Relaxed structures: Sn3Ge2SiN8

A uniaxial stress strained Sn3Ge2SiN8 along [001]. Positive strain is tensile. Indices refer to the conventional cell of the ordered crystal (C2/m). The atoms and the rest of the lattice relaxed, so that the only stress is the imposed one.

Sn3Ge2SiN8 (C2/m), -1% uniaxial strain along [001], relaxed in PBEsol (VASP):
{"group": "C2/m", "cell": {"a": 10.45, "b": 6.033, "c": 6.033, "beta": 124.39}, "sites": [["Ge", "4f", 0.25, 0.25, 0.5], ["N", "4i", 0.2306, 0, 0.7105], ["N", "4i", 0.2443, 0, 0.281], ["N", "8j", 0.016, 0.223, 0.2877], ["Si", "2c", 0, 0, 0.5], ["Sn", "2a", 0, 0, 0], ["Sn", "4i", 0.1229, 0.5, 0.8671]]}

Sn3Ge2SiN8 (C2/m), +1% uniaxial strain along [001], relaxed in PBEsol (VASP):
{"group": "C2/m", "cell": {"a": 10.436, "b": 6.045, "c": 6.155, "beta": 125.25}, "sites": [["Ge", "4f", 0.25, 0.25, 0.5], ["N", "4i", 0.2316, 0, 0.7098], ["N", "4i", 0.2459, 0, 0.2845], ["N", "8j", 0.0143, 0.2213, 0.2859], ["Si", "2c", 0, 0, 0.5], ["Sn", "2a", 0, 0, 0], ["Sn", "4i", 0.1242, 0.5, 0.868]]}

Sn3Ge2SiN8 (C2/m), +2% uniaxial strain along [001], relaxed in PBEsol (VASP):
{"group": "C2/m", "cell": {"a": 10.43, "b": 6.052, "c": 6.216, "beta": 125.68}, "sites": [["Ge", "4f", 0.25, 0.25, 0.5], ["N", "4i", 0.232, 0, 0.7094], ["N", "4i", 0.2467, 0, 0.2861], ["N", "8j", 0.0135, 0.2204, 0.285], ["Si", "2c", 0, 0, 0.5], ["Sn", "2a", 0, 0, 0], ["Sn", "4i", 0.1249, 0.5, 0.8685]]}

Sn3Ge2SiN8 (C2/m), +2% uniaxial strain along [001], other dimensions held, relaxed in PBEsol (VASP):
{"group": "C2/m", "cell": {"a": 10.513, "b": 6.036, "c": 6.216, "beta": 125.36}, "sites": [["Ge", "4f", 0.25, 0.25, 0.5], ["N", "4i", 0.2313, 0, 0.7092], ["N", "4i", 0.2452, 0, 0.2839], ["N", "8j", 0.0143, 0.2212, 0.2861], ["Si", "2c", 0, 0, 0.5], ["Sn", "2a", 0, 0, 0], ["Sn", "4i", 0.1251, 0.5, 0.8682]]}
